Ag3Zn6Ga2BO12 (I222)

This crystal was modelled from AgZn2BO4 (I-42m) by replacing 66.7% of the B by Ga in an ordered pattern.

Structure relaxed by r2SCAN in the program VASP. Also run on that structure: the hybrid HSE06 (VASP). Relaxed separately: PBEsol (VASP).

Computing times, on virtual CPUs of a shared AMD EPYC server
Method | k-points | One run
r2SCAN (VASP) | 4×4×4 | 5.4 min on 8 CPUs
PBEsol (VASP) | 4×4×4 | 3.1 min on 4 CPUs
Hartree-Fock (VASP) | 2×2×2 | 7.2 min on 16 CPUs
HSE06 (VASP) | 2×2×2 | 5.7 min on 16 CPUs
One run is the wall time to compute the 24-atom cell from scratch, at fixed geometry with those k-points, plus any analysis of its bands, orbitals and charges, which differs between methods.

Orthorhombic, I222 (No. 23), with a = 4.822 Å, b = 8.236 Å, c = 14.350 Å
Ga 4j (1/2, 0, 0.1604)
B 2d (0, 1/2, 0)
O 8k (0.297, 0.148, 0.0920), 8k (0.217, 0.360, 0.2689), 8k (0.178, 0.605, 0.0602)
Zn 4h (0, 0.217, 1/2), 8k (0.004, 0.266, 0.1614)
Ag 4i (0, 0, 0.3325), 2a (0, 0, 0)

Property | Method and value
Band gap (eV) | r2SCAN gives 0.48, HSE06 gives 1.68, PBEsol gives 0.00
Formation energy (eV/atom) | r2SCAN gives −1.527, PBEsol gives −1.382
Volume per atom (Å³) | r2SCAN gives 11.87, PBEsol gives 11.79
Harmonic-mean electron mass (m_e) | r2SCAN gives 0.219
Harmonic-mean hole mass (m_e) | r2SCAN gives 2.16

In r2SCAN the gap is direct in this ordered cell; the valence edge is mainly Ag d and O p; the conduction edge is mainly O s, Zn s and Ag s. Hartree-Fock typically makes a semiconductor's gap 5.9 eV too wide. Hartree-Fock in the program VASP disagrees on the band gap, giving 10.25 eV.

At 0 K, the machine-learned potential MACE-MPA-0 finds no imaginary vibration in a supercell of 48 atoms. Its r2SCAN energy of mixing from AgZn2BO4 and AgZn2GaO4 in the I-42m structure is +8 meV/atom.